Hexagonal Sc3Ir2Sn3 from first principles

The starting structure is a calculated one from the Alexandria database (agm002314478).

Method
We optimised the atoms and lattice with plane-wave r2SCAN in our DFT code, keeping the symmetry. For comparison we relaxed it with PBEsol (our DFT code) and the machine-learned potential PET-OMat-S.

Computing times, on virtual CPUs of a shared AMD EPYC server
Method | k-points | One run
r2SCAN (our DFT code) | 6×6×12 | 74 s on 1 CPU
r2SCAN (VASP) | 6×6×12 | not given
PBEsol (our DFT code) | 6×6×12 | 51 s on 1 CPU
MS2 (VASP) | 6×6×12 | not given
HSE06 (our DFT code) | 5×5×10 | 1.8 min on 6 CPUs
PET-OMat-S | n/a | under 1 s on 1 CPU
One run is the wall time to compute the 8-atom cell from scratch, at fixed geometry with those k-points, plus any analysis of its bands, orbitals and charges, which differs between methods.

The resistivity is only the part that phonons cause in a perfect, ordered crystal, by the Boltzmann equation with harmonic phonons and no thermal expansion. In tests, half of 74 compounds measured 1.1 to 2 times r2SCAN's value, or 1.2 to 2.1 times PBEsol's, in part from their defects. A quarter measured more, carbides often several times as much, and a few about a third less than was computed. Spin-orbit coupling is left out, and can matter with Ir: in tests with Ta, W, Re, Ir and Pt, leaving it out put the resistivity 4 to 36% low. The mean over directions is the inverse of the mean conductivity, and is near a polycrystal's value.

Structure
data_Sc3Ir2Sn3
_symmetry_space_group_name_H-M 'P-62m'
_symmetry_Int_Tables_number 189
_cell_length_a 7.507
_cell_length_b 7.507
_cell_length_c 3.243
_cell_angle_alpha 90
_cell_angle_beta 90
_cell_angle_gamma 120
loop_
_atom_site_label
_atom_site_fract_x
_atom_site_fract_y
_atom_site_fract_z
Sc1 0 0.4061 0
Sn1 0 0.7498 0.5
Ir1 0.3333 0.6667 0.5

Stability
At 0 K, PBEsol finds no imaginary vibration in a supercell of 128 atoms.

Properties
Formation energy (eV/atom): r2SCAN gives −0.816, PBEsol gives −0.796, PET-OMat-S gives −0.767
Volume per atom (Å³): r2SCAN gives 19.78, PBEsol gives 19.30, PET-OMat-S gives 20.26
Resistivity from phonons at 300 K (mean over directions), in μΩ cm: PBEsol gives 20.6
Bulk modulus (GPa): PBEsol gives 116, PET-OMat-S gives 101

It has no band gap in r2SCAN. It has none in HSE06 either.